Relaxed structures: In4AlP5

The amount of Ge in In4AlP5 was varied, by putting it in place of one P atom (site 1 of 5) in cells of 40 and 10 atoms. In each cell the atoms and the lattice relaxed.

In4AlP5 (R3m), relaxed in r2SCAN+SOC (VASP):
{"group": "R3m", "cell": {"a": 4.11, "c": 50.42}, "sites": [["Al", "3a", 0, 0, 0.4001], ["In", "3a", 0, 0, 0.0024], ["In", "3a", 0, 0, 0.1993], ["In", "3a", 0, 0, 0.6008], ["In", "3a", 0, 0, 0.7978], ["P", "3a", 0, 0, 0.0533], ["P", "3a", 0, 0, 0.2498], ["P", "3a", 0, 0, 0.4469], ["P", "3a", 0, 0, 0.6513], ["P", "3a", 0, 0, 0.8483]]}

Ge substituting for P (site 1 of 5) in In4AlP5 (R3m), 5% Ge, spin-polarized, relaxed in PBEsol (VASP):
{"group": "R3m", "cell": {"a": 8.206, "c": 50.422}, "sites": [["Al", "3a", 0, 0, 0.3998], ["Al", "9b", 0.0065, 0.5032, 0.4002], ["Ge", "3a", 0, 0, 0.054], ["In", "3a", 0, 0, 0.0029], ["In", "3a", 0, 0, 0.1987], ["In", "3a", 0, 0, 0.6013], ["In", "3a", 0, 0, 0.7997], ["In", "9b", 0.0005, 0.5002, 0.7975], ["In", "9b", 0.0017, 0.5009, 0.0023], ["In", "9b", 0.0024, 0.5012, 0.1996], ["In", "9b", 0.1676, 0.3351, 0.9339], ["P", "3a", 0, 0, 0.2489], ["P", "3a", 0, 0, 0.4467], ["P", "3a", 0, 0, 0.6516], ["P", "3a", 0, 0, 0.8497], ["P", "9b", 0.0001, 0.5001, 0.6506], ["P", "9b", 0.0003, 0.5001, 0.0531], ["P", "9b", 0.0011, 0.5006, 0.2499], ["P", "9b", 0.0047, 0.5023, 0.4472], ["P", "9b", 0.167, 0.3341, 0.1813]]}

Ge substituting for P (site 1 of 5) in In4AlP5 (R3m), 20% Ge, relaxed in PBEsol (VASP):
10
Lattice="2.0559 3.5609 0 -2.0559 3.5609 0 0 -2.3739 17.1464" pbc="T T T"
P 0 2.374 0.923
In 0 2.374 3.448
P 0 4.748 4.34
In 0 4.748 6.874
P 0 0 7.756
In 0 0 10.295
P 0 2.374 11.189
Al 0 2.374 13.541
Ge 0 4.748 14.515
In 0 4.748 17.137

Ge substituting for P (site 1 of 5) in In4AlP5 (R3m), 20% Ge, relaxed in r2SCAN+SOC (VASP):
10
Lattice="2.0644 3.5756 0 -2.0644 3.5756 0 0 -2.3837 17.1988" pbc="T T T"
P 0 2.384 0.925
In 0 2.384 3.46
P 0 4.767 4.354
In 0 4.767 6.896
P 0 0 7.782
In 0 0 10.327
P 0 2.384 11.227
Al 0 2.384 13.575
Ge 0 4.767 14.557
In 0 4.767 17.191
